Relaxed structures: BaWO4

The amount of Ru in BaWO4 was varied, by putting it in place of one W atom in cells of 60 and 24 atoms. In each cell the atoms and the lattice relaxed.

Ru substituting for W in BaWO4 (I41/a), 10% Ru, spin-polarized, relaxed in HSE06:
{"group": "I-4", "cell": {"a": 12.629, "c": 12.754}, "sites": [["Ba", "2b", 0, 0, 0.5], ["Ba", "2c", 0, 0.5, 0.25], ["Ba", "8g", 0.0999, 0.2009, 0.7494], ["Ba", "8g", 0.1005, 0.6998, 0.0005], ["O", "8g", 0.0026, 0.3843, 0.8266], ["O", "8g", 0.0027, 0.8832, 0.9224], ["O", "8g", 0.0171, 0.8028, 0.1724], ["O", "8g", 0.0176, 0.3013, 0.5758], ["O", "8g", 0.0831, 0.3974, 0.0778], ["O", "8g", 0.0832, 0.8975, 0.6724], ["O", "8g", 0.0974, 0.3165, 0.3273], ["O", "8g", 0.0981, 0.8167, 0.4216], ["O", "8g", 0.2022, 0.7836, 0.8281], ["O", "8g", 0.2024, 0.284, 0.922], ["Ru", "2d", 0, 0.5, 0.75], ["W", "2a", 0, 0, 0], ["W", "8g", 0.0998, 0.1997, 0.2497], ["W", "8g", 0.0998, 0.7001, 0.4994]]}

Ru substituting for W in BaWO4 (I41/a), 10% Ru, spin-polarized, relaxed in PBEsol:
{"group": "I-4", "cell": {"a": 12.519, "c": 12.575}, "sites": [["Ba", "2b", 0, 0, 0.5], ["Ba", "2c", 0, 0.5, 0.25], ["Ba", "8g", 0.1, 0.2006, 0.7495], ["Ba", "8g", 0.1003, 0.6997, 0.0003], ["O", "8g", 0.0049, 0.8816, 0.9206], ["O", "8g", 0.0054, 0.3825, 0.8287], ["O", "8g", 0.0186, 0.805, 0.1706], ["O", "8g", 0.0192, 0.3034, 0.5776], ["O", "8g", 0.0816, 0.3951, 0.0795], ["O", "8g", 0.0816, 0.8952, 0.6707], ["O", "8g", 0.0951, 0.3181, 0.3291], ["O", "8g", 0.0958, 0.8184, 0.42], ["O", "8g", 0.2045, 0.7819, 0.8297], ["O", "8g", 0.2048, 0.2823, 0.9203], ["Ru", "2d", 0, 0.5, 0.75], ["W", "2a", 0, 0, 0], ["W", "8g", 0.0998, 0.1998, 0.2498], ["W", "8g", 0.0998, 0.7002, 0.4995]]}

Ru substituting for W in BaWO4 (I41/a), 10% Ru, spin-polarized, relaxed in r2SCAN:
{"group": "I-4", "cell": {"a": 12.608, "c": 12.703}, "sites": [["Ba", "2b", 0, 0, 0.5], ["Ba", "2c", 0, 0.5, 0.25], ["Ba", "8g", 0.1, 0.2007, 0.7495], ["Ba", "8g", 0.1004, 0.6998, 0.0004], ["O", "8g", 0.0037, 0.8827, 0.9215], ["O", "8g", 0.0038, 0.3834, 0.8278], ["O", "8g", 0.0176, 0.8039, 0.1715], ["O", "8g", 0.0181, 0.3024, 0.5769], ["O", "8g", 0.0826, 0.3963, 0.0786], ["O", "8g", 0.0827, 0.8964, 0.6715], ["O", "8g", 0.0963, 0.3171, 0.3283], ["O", "8g", 0.0969, 0.8173, 0.4209], ["O", "8g", 0.2034, 0.7831, 0.8289], ["O", "8g", 0.2035, 0.2833, 0.9212], ["Ru", "2d", 0, 0.5, 0.75], ["W", "2a", 0, 0, 0], ["W", "8g", 0.0998, 0.1998, 0.2498], ["W", "8g", 0.0998, 0.7001, 0.4996]]}

Ru substituting for W in BaWO4 (I41/a), 10% Ru, spin-polarized, relaxed in HISS:
{"group": "I-4", "cell": {"a": 12.594, "c": 12.613}, "sites": [["Ba", "2b", 0, 0, 0.5], ["Ba", "2c", 0, 0.5, 0.25], ["Ba", "8g", 0.0999, 0.2009, 0.7495], ["Ba", "8g", 0.1004, 0.6997, 0.0003], ["O", "8g", 0.0041, 0.385, 0.8269], ["O", "8g", 0.0043, 0.8836, 0.9219], ["O", "8g", 0.0168, 0.8044, 0.1718], ["O", "8g", 0.0172, 0.3027, 0.5763], ["O", "8g", 0.0835, 0.3958, 0.0782], ["O", "8g", 0.0835, 0.8959, 0.672], ["O", "8g", 0.0957, 0.3161, 0.3279], ["O", "8g", 0.0965, 0.8165, 0.421], ["O", "8g", 0.2039, 0.784, 0.8285], ["O", "8g", 0.2041, 0.2843, 0.9216], ["Ru", "2d", 0, 0.5, 0.75], ["W", "2a", 0, 0, 0], ["W", "8g", 0.0997, 0.1997, 0.2497], ["W", "8g", 0.0998, 0.7002, 0.4994]]}

Ru substituting for W in BaWO4 (I41/a), 25% Ru, spin-polarized, relaxed in HSE06:
24
Lattice="2.8187 -2.8185 6.3923 -2.8187 2.8185 6.3923 -5.6377 -5.6373 0" pbc="T T T"
W -2.816 -2.816 0
O -4.137 -3.493 0.973
O -1.509 -2.144 1
Ba 0 -2.819 3.213
W -2.819 0 3.201
O -3.502 -4.346 4.169
O -2.14 -1.307 4.192
O -6.32 -4.334 5.396
O -0.667 -4.313 5.416
O -4.955 -1.303 5.396
O 0.667 -1.324 5.416
Ba -2.822 -8.446 6.392
Ba -2.816 -2.829 6.392
W -0.003 -0.003 6.392
O -4.32 -4.963 7.365
O -1.309 -0.675 7.392
O -6.929 -3.502 8.607
O -1.307 -3.498 8.601
O -4.346 -2.135 8.607
O 1.307 -2.14 8.601
Ba -2.819 -5.637 9.571
Ru -5.638 -2.819 9.584
O -4.954 -4.11 10.562
O -0.679 -1.511 10.584

Ru substituting for W in BaWO4 (I41/a), 25% Ru, spin-polarized, relaxed in PBEsol:
24
Lattice="2.7943 -2.7943 6.3031 -2.7943 2.7943 6.3031 -5.5891 -5.5891 0" pbc="T T T"
W -2.792 -2.791 0
O -4.107 -3.495 0.981
O -1.49 -2.092 1.007
Ba 0 -2.794 3.168
W -2.794 0 3.156
O -3.511 -4.303 4.138
O -2.088 -1.302 4.155
O -6.298 -4.292 5.297
O -0.695 -4.268 5.321
O -4.88 -1.297 5.297
O 0.695 -1.321 5.321
Ba -2.795 -8.376 6.303
Ba -2.794 -2.802 6.303
W -0.003 -0.003 6.303
O -4.276 -4.889 7.284
O -1.305 -0.703 7.31
O -6.875 -3.511 8.462
O -1.302 -3.5 8.459
O -4.303 -2.078 8.462
O 1.302 -2.088 8.459
Ba -2.795 -5.589 9.438
Ru -5.589 -2.795 9.451
O -4.872 -4.081 10.441
O -0.706 -1.492 10.458

Ru substituting for W in BaWO4 (I41/a), 25% Ru, spin-polarized, relaxed in r2SCAN:
24
Lattice="2.814 -2.8138 6.3659 -2.814 2.8138 6.3659 -5.6284 -5.628 0" pbc="T T T"
O -4.128 -3.503 0.981
O -1.506 -2.126 1.005
Ba 0 -2.814 3.199
W -2.814 0 3.187
O -3.515 -4.335 4.169
O -2.121 -1.305 4.185
O -6.324 -4.326 5.362
O -0.682 -4.307 5.383
O -4.933 -1.302 5.362
O 0.682 -1.321 5.383
Ba -2.816 -8.434 6.366
Ba -2.812 -2.822 6.366
W -5.625 0.002 6.366
W -0.003 -0.002 6.366
O -4.314 -4.939 7.347
O -1.309 -0.688 7.371
O -6.922 -3.515 8.557
O -1.305 -3.507 8.554
O -4.334 -2.113 8.557
O 1.305 -2.121 8.554
Ba -2.814 -5.628 9.532
Ru -5.628 -2.814 9.545
O -4.928 -4.107 10.534
O -0.693 -1.509 10.551

Ru substituting for W in BaWO4 (I41/a), 25% Ru, spin-polarized, relaxed in HISS:
24
Lattice="2.8108 -2.8108 6.3215 -2.8108 2.8108 6.3215 -5.6217 -5.6219 0" pbc="T T T"
W -2.807 -2.806 0
O -4.113 -3.496 0.968
O -1.517 -2.121 0.995
Ba 0 -2.811 3.176
W -2.811 0 3.166
O -3.505 -4.35 4.127
O -2.118 -1.291 4.152
O -6.317 -4.336 5.33
O -4.926 -1.286 5.33
O -0.68 -4.312 5.35
O 0.68 -1.31 5.35
Ba -2.812 -8.422 6.321
Ba -2.81 -2.822 6.321
W -0.004 -0.005 6.322
O -4.32 -4.937 7.289
O -1.294 -0.69 7.317
O -6.893 -3.506 8.507
O -1.291 -3.504 8.5
O -4.35 -2.116 8.507
O 1.291 -2.118 8.5
Ba -2.811 -5.622 9.466
Ru -5.622 -2.811 9.477
O -4.927 -4.083 10.448
O -0.693 -1.52 10.474
